Relaxed structures: PbS

A uniaxial stress strained PbS along [110]. Positive strain is tensile. The atoms and the rest of the lattice relaxed, so that the only stress is the imposed one.

PbS (Fm-3m), +1.5% uniaxial strain along [110], relaxed in PBE (VASP):
{"group": "Immm", "cell": {"a": 4.214, "b": 4.312, "c": 6.002}, "sites": [["Pb", "2b", 0, 0.5, 0.5], ["S", "2d", 0, 0.5, 0]]}

PbS (Fm-3m), +1.5% uniaxial strain along [110], relaxed in PW91 (GPAW):
{"group": "Immm", "cell": {"a": 4.204, "b": 4.302, "c": 5.988}, "sites": [["Pb", "2b", 0, 0.5, 0.5], ["S", "2d", 0, 0.5, 0]]}

PbS (Fm-3m), +3% uniaxial strain along [110], relaxed in PBE (VASP):
{"group": "Immm", "cell": {"a": 4.181, "b": 4.375, "c": 5.994}, "sites": [["Pb", "2a", 0, 0, 0], ["S", "2c", 0, 0, 0.5]]}

PbS (Fm-3m), +3% uniaxial strain along [110], relaxed in PW91 (GPAW):
{"group": "Immm", "cell": {"a": 4.171, "b": 4.366, "c": 5.981}, "sites": [["Pb", "2b", 0, 0.5, 0.5], ["S", "2d", 0, 0.5, 0]]}

PbS (Fm-3m), +4.5% uniaxial strain along [110], relaxed in PBE (VASP):
{"group": "Immm", "cell": {"a": 4.149, "b": 4.439, "c": 5.986}, "sites": [["Pb", "2b", 0, 0.5, 0.5], ["S", "2d", 0, 0.5, 0]]}

PbS (Fm-3m), +4.5% uniaxial strain along [110], relaxed in PW91 (GPAW):
{"group": "Immm", "cell": {"a": 4.139, "b": 4.429, "c": 5.973}, "sites": [["Pb", "2a", 0, 0, 0], ["S", "2c", 0, 0, 0.5]]}

PbS (Fm-3m), +4.5% uniaxial strain along [110], other dimensions held, relaxed in PBE (VASP):
{"group": "Immm", "cell": {"a": 4.248, "b": 4.439, "c": 6.007}, "sites": [["Pb", "2b", 0, 0.5, 0.5], ["S", "2d", 0, 0.5, 0]]}

PbS (Fm-3m), +4.5% uniaxial strain along [110], other dimensions held, relaxed in PW91 (GPAW):
{"group": "Immm", "cell": {"a": 4.238, "b": 4.429, "c": 5.994}, "sites": [["Pb", "2a", 0, 0, 0], ["S", "2c", 0, 0, 0.5]]}
